Relaxed structures: SnGeO2S2

In SnGeO2S2, every S atom was replaced by Se or Te. Each began in the structure of SnGeO2S2, and the atoms and the lattice relaxed within its symmetry.

SnGeO2Se2 (Cmmm), held on the lattice of SnGeO2S2, relaxed in PBE (VASP):
{"group": "Cmmm", "cell": {"a": 6.667, "b": 8.427, "c": 3.405}, "sites": [["Ge", "2c", 0, 0.5, 0.5], ["O", "4h", 0.1966, 0, 0.5], ["Se", "4i", 0, 0.3036, 0], ["Sn", "2a", 0, 0, 0]]}
